Relaxed structures: MgP2SnS6

Biaxial strain was applied to a sheet of MgP2SnS6 in its plane. Positive strain is tensile. Only the atoms relaxed in the strained cells.

A sheet of MgP2SnS6, relaxed in LDA (VASP):
10
Lattice="-3.1203 5.4045 0 -3.1203 -5.4045 0 0 0 16.4206" pbc="T T F"
S -2.349 -3.611 6.536
S -5.073 -1.565 6.536
S -1.939 -0.228 6.536
P 0 0 7.102
Mg -3.12 -1.802 8.21
Sn -3.12 1.802 8.21
P 0 0 9.319
S -3.892 -3.611 9.884
S -1.167 -1.565 9.884
S -4.302 -0.228 9.884

A sheet of MgP2SnS6, -1.6% biaxial strain in its plane, relaxed in r2SCAN (VASP):
10
Lattice="-3.129 5.4197 0 -3.129 -5.4197 0 0 0 16.4206" pbc="T T F"
S -2.359 -3.64 6.515
S -5.101 -1.557 6.515
S -1.926 -0.223 6.515
P 0 0 7.096
Mg -3.129 -1.807 8.21
Sn -3.129 1.807 8.21
P 0 0 9.325
S -3.899 -3.64 9.905
S -1.157 -1.557 9.905
S -4.332 -0.223 9.905

A sheet of MgP2SnS6, -1.6% biaxial strain in its plane, relaxed in PBEsol (Quantum ESPRESSO):
10
Lattice="-3.1006 5.3704 0 -3.1006 -5.3704 0 0 0 16.4206" pbc="T T F"
S -2.327 -3.582 6.507
S -5.04 -1.564 6.507
S -1.935 -0.224 6.507
P 0 0 7.094
Mg -3.101 -1.79 8.21
Sn -3.101 1.79 8.21
P 0 0 9.327
S -3.874 -3.582 9.914
S -1.162 -1.564 9.914
S -4.266 -0.224 9.914

A sheet of MgP2SnS6, -0.8% biaxial strain in its plane, relaxed in r2SCAN (VASP):
10
Lattice="-3.1545 5.4637 0 -3.1545 -5.4637 0 0 0 16.4206" pbc="T T F"
S -2.381 -3.68 6.525
S -5.151 -1.562 6.525
S -1.931 -0.222 6.525
P 0 0 7.099
Mg -3.154 -1.821 8.21
Sn -3.154 1.821 8.21
P 0 0 9.322
S -3.928 -3.68 9.896
S -1.158 -1.562 9.896
S -4.378 -0.222 9.896

A sheet of MgP2SnS6, -0.8% biaxial strain in its plane, relaxed in PBEsol (Quantum ESPRESSO):
10
Lattice="-3.1258 5.4141 0 -3.1258 -5.4141 0 0 0 16.4206" pbc="T T F"
S -2.348 -3.623 6.517
S -5.089 -1.569 6.517
S -1.94 -0.222 6.517
P 0 0 7.097
Mg -3.126 -1.805 8.21
Sn -3.126 1.805 8.21
P 0 0 9.324
S -3.904 -3.623 9.903
S -1.163 -1.569 9.903
S -4.311 -0.222 9.903

A sheet of MgP2SnS6, +0.8% biaxial strain in its plane, relaxed in r2SCAN (VASP):
10
Lattice="-3.2054 5.5518 0 -3.2054 -5.5518 0 0 0 16.4206" pbc="T T F"
S -2.423 -3.762 6.543
S -5.251 -1.572 6.543
S -1.941 -0.218 6.543
P 0 0 7.104
Mg -3.205 -1.851 8.21
Sn -3.205 1.851 8.21
P 0 0 9.317
S -3.987 -3.762 9.878
S -1.159 -1.572 9.878
S -4.469 -0.218 9.878

A sheet of MgP2SnS6, +0.8% biaxial strain in its plane, relaxed in PBEsol (Quantum ESPRESSO):
10
Lattice="-3.1762 5.5014 0 -3.1762 -5.5014 0 0 0 16.4206" pbc="T T F"
S -2.388 -3.704 6.538
S -5.19 -1.581 6.538
S -1.951 -0.216 6.538
P 0 0 7.102
Mg -3.176 -1.834 8.21
Sn -3.176 1.834 8.21
P 0 0 9.318
S -3.964 -3.704 9.883
S -1.162 -1.581 9.883
S -4.402 -0.216 9.883

A sheet of MgP2SnS6, +1.6% biaxial strain in its plane, relaxed in r2SCAN (VASP):
10
Lattice="-3.2308 5.5959 0 -3.2308 -5.5959 0 0 0 16.4206" pbc="T T F"
S -2.443 -3.803 6.551
S -5.303 -1.578 6.551
S -1.946 -0.214 6.551
P 0 0 7.105
Mg -3.231 -1.865 8.21
Sn -3.231 1.865 8.21
P 0 0 9.315
S -4.018 -3.803 9.869
S -1.159 -1.578 9.869
S -4.515 -0.214 9.869

A sheet of MgP2SnS6, +1.6% biaxial strain in its plane, relaxed in PBEsol (Quantum ESPRESSO):
10
Lattice="-3.2015 5.5451 0 -3.2015 -5.5451 0 0 0 16.4206" pbc="T T F"
S -2.407 -3.746 6.547
S -5.242 -1.588 6.547
S -1.956 -0.211 6.547
P 0 0 7.105
Mg -3.201 -1.848 8.21
Sn -3.201 1.848 8.21
P 0 0 9.316
S -3.996 -3.746 9.873
S -1.161 -1.588 9.873
S -4.447 -0.211 9.873

A sheet of MgP2SnS6, +1.6% biaxial strain in its plane, relaxed in LDA (VASP):
10
Lattice="-3.1702 5.4909 0 -3.1702 -5.4909 0 0 0 16.4206" pbc="T T F"
S -2.388 -3.692 6.557
S -5.174 -1.577 6.557
S -1.949 -0.222 6.557
P 0 0 7.107
Mg -3.17 -1.83 8.21
Sn -3.17 1.83 8.21
P 0 0 9.314
S -3.953 -3.692 9.864
S -1.167 -1.577 9.864
S -4.391 -0.222 9.864
